Crystal record: HfPt4S4Se6 (Cm)

The starting structure is that of PtSe2 (P-3m1), with 1/5 of the Pt replaced by Hf and 2/5 of the Se replaced by S in one ordered arrangement.

The geometry is from r2SCAN+D3(BJ) (our DFT code, 500 eV cutoff) under symmetry constraints. Single-point runs followed with the hybrid HSE06+D3(BJ) (VASP). Values from rVV10 (our DFT code) follow a separate relaxation.

Computing times, on virtual CPUs of a shared AMD EPYC server
Method | k-points | One run
r2SCAN+D3(BJ) (our DFT code) | 7×5×7 | 2.3 min on 4 CPUs
r2SCAN+D3(BJ) (GPAW) | 7×5×7 | not given
rVV10 (our DFT code) | 7×5×7 | 3 min on 2 CPUs
r2SCAN+D3(BJ)-ATM+SOC (our DFT code) | 7×5×7 | 4.1 min on 8 CPUs
HSE06+D3(BJ) (VASP) | 4×3×4 | not given
HISS+SOC (our DFT code) | 4×3×4 | 8.4 min on 16 CPUs
One run is the wall time to compute the 15-atom cell from scratch, at fixed geometry with those k-points, plus any analysis of its bands, orbitals and charges, which differs between methods. Semilocal runs correct the energies, forces and stresses of HISS+SOC (our DFT code) for a coarse k-mesh, and a single run's time leaves them out.

Spin-orbit coupling is left out of the properties listed below, though the crystal holds Pt. The formation energy's elemental references include the S8 molecule.

Property | r2SCAN+D3(BJ) | HSE06+D3(BJ) | rVV10
Band gap (eV) | 0.59 | 0.95 | 0.20
Formation energy (eV/atom) | −0.668 | n/a | −0.558
Volume per atom (Å³) | 21.54 | n/a | 22.16
Bulk modulus (GPa) | n/a | n/a | 43

In r2SCAN+D3(BJ) the gap is indirect; the valence edge is mainly Se p.

At 0 K, the machine-learned potential MACE-MPA-0+D3(BJ) finds no imaginary vibration in a supercell of 60 atoms.

data_HfPt4S4Se6
_symmetry_space_group_name_H-M 'Cm'
_symmetry_Int_Tables_number 8
_cell_length_a 30.94
_cell_length_b 3.648
_cell_length_c 5.728
_cell_angle_alpha 90
_cell_angle_beta 91.61
_cell_angle_gamma 90
loop_
_atom_site_label
_atom_site_fract_x
_atom_site_fract_y
_atom_site_fract_z
S1 0.0712 0 0.7709
S2 0.7348 0 0.2178
S3 0.2642 0 0.7789
S4 0.3334 0 0.1864
Se1 0.5356 0 0.3075
Se2 0.1344 0 0.2444
Se3 0.6645 0 0.7788
Se4 0.8639 0 0.7388
Se5 0.929 0 0.2351
Se6 0.4668 0 0.7425
Hf1 0.006 0 0.0129
Pt1 0.598 0 0.0166
Pt2 0.2009 0 0.0062
Pt3 0.7987 0 0.9849
Pt4 0.3985 0 0.9783